Relaxed structures: Cu3SbS4

The Cu and Sb atoms of Cu3SbS4 were arranged in different patterns on the sites that they share. All patterns used one cell of 16 atoms with 8 of these sites, and the atoms and the lattice relaxed.

Cu3SbS4 (P-43m), P-43m order, relaxed in PBEsol (GPAW):
{"group": "P-43m", "cell": {"a": 5.345}, "sites": [["Cu", "3c", 0, 0.5, 0.5], ["S", "4e", 0.2665, 0.2665, 0.2665], ["Sb", "1a", 0, 0, 0]]}
